Cubic Fe7Ge from first principles

Fe7Ge was modelled from Ni7Ge (Fm-3m) by replacing Ni by Fe.

How was it computed?
The geometry is from r2SCAN (our DFT code, 500 eV cutoff) under symmetry constraints. Single-point runs followed with the hybrid HSE06 (our DFT code). Values from PBEsol (Quantum ESPRESSO) and the machine-learned potential SevenNet-l3i5 follow a separate relaxation.

Computing times, on virtual CPUs of a shared AMD EPYC server
Method | k-points | One run
r2SCAN (our DFT code) | 9×9×9 | 76 s on 1 CPU
r2SCAN (VASP) | 9×9×9 | not given
PBEsol (Quantum ESPRESSO) | 9×9×9 | not given
SCAN+rVV10 (VASP) | 9×9×9 | not given
HSE06 (our DFT code) | 7×7×7 | 36 s on 12 CPUs
SevenNet-l3i5 | n/a | 1.5 s on 1 CPU
PBEsol+DMFT (w2dynamics) | 14×14×14 | not given
One run is the wall time to compute the 8-atom cell from scratch, at fixed geometry with those k-points, plus any analysis of its bands, orbitals and charges, which differs between methods. DMFT's k-points and times are for primitive cells, which can have fewer atoms, and one run covers its bands and all the iterations of its loop.

A machine-learned potential finds that this structure, once disturbed, distorts and gains at least 75 meV per atom. r2SCAN tends to overstate a metal's moments. HSE06 tends to make a metal's bands too wide and its moments too large, so a GGA is often nearer to measurement. The density of states is a broadened average over interpolated bands, and can be 20% or more from the value at the Fermi level itself. The spins were started parallel, and another order may lie lower.

Where are the atoms?
The crystal is cubic (Fm-3m). Its primitive cell in extended XYZ format, in Å:
8
Lattice="0 3.6518 3.6518 3.6518 0 3.6518 3.6518 3.6518 0" pbc="T T T"
Fe 0 0 0
Fe 0 1.826 1.826
Fe 1.826 3.652 1.826
Fe 3.652 1.826 1.826
Fe 1.826 0 1.826
Fe 1.826 1.826 3.652
Fe 1.826 1.826 0
Ge 3.652 3.652 3.652

What does the calculation predict?
Property | r2SCAN | HSE06 | PBEsol | SevenNet-l3i5
Formation energy (eV/atom) | 0.023 | n/a | 0.018 | −0.079
Spin moment per atom (μB) | 2.36 | 2.52 | 2.02 | n/a
Volume per atom (Å³) | 12.18 | n/a | 11.39 | 12.11
Bulk modulus (GPa) | n/a | n/a | n/a | 161
Density of states at E_F (states/eV per atom) | 0.65 | 0.40 | 0.98 | n/a

It has no band gap in r2SCAN, and the states at the Fermi level are mainly Fe d. It has none in HSE06 either. Dynamical mean-field theory (PBEsol+DMFT in w2dynamics; U = 6.6 eV and J = 0.82 eV on Fe d) describes the paramagnet at 600 K. Such results depend on U and J. The paramagnet is a metal whose quasiparticles are damped, so its mass enhancement is rough. It has a mass enhancement of 4.1 and unscreened d moments of up to 1.6 μB.

What is known of its stability?
At 0 K, SevenNet-l3i5 finds no imaginary vibration in a supercell of 64 atoms. In r2SCAN it is unstable against its elements.